Crystal record: Zr3CN2 (Immm)

The starting structure is that of ZrN (Fm-3m), with 1/3 of the N replaced by C in one ordered arrangement.

How was it computed?
Structure relaxed by PBEsol in the program Quantum ESPRESSO. Relaxed separately: the machine-learned potential PET-OMat-S.

Computing times, on virtual CPUs of a shared server
Method | k-points | One run
PBEsol (Quantum ESPRESSO) | 11×11×11 | 82 s on 6 CPUs
PET-OMat-S | n/a | under 1 s on 1 CPU
One run is the wall time to compute the 6-atom cell from scratch, at fixed geometry with those k-points, plus any analysis of its bands, orbitals and charges, which differs between methods.

The density of states is a broadened average over interpolated bands, and can be 20% or more from the value at the Fermi level itself. The formation energy's elemental references include diamond-cubic C.

Where are the atoms?
The crystal is orthorhombic (Immm). Its primitive cell in extended XYZ format, in Å:
6
Lattice="-3.2485 0 0 0 4.5867 0 1.6242 -2.2934 -4.8745" pbc="T T T"
C 0 0 0
N -1.624 2.293 -1.614
N 0 0 -3.261
Zr 0 2.293 0
Zr -1.624 0 -1.61
Zr 0 2.293 -3.265

What does the calculation predict?
Property | PBEsol | PET-OMat-S
Formation energy (eV/atom) | −1.668 | −1.560
Volume per atom (Å³) | 12.10 | 12.45
Bulk modulus (GPa) | n/a | 233
Density of states at E_F (states/eV per atom) | 0.29 | n/a

It has no band gap in PBEsol, and the states at the Fermi level are mainly Zr d.

What is known of its stability?
At 0 K, PET-OMat-S finds no imaginary vibration in a supercell of 24 atoms.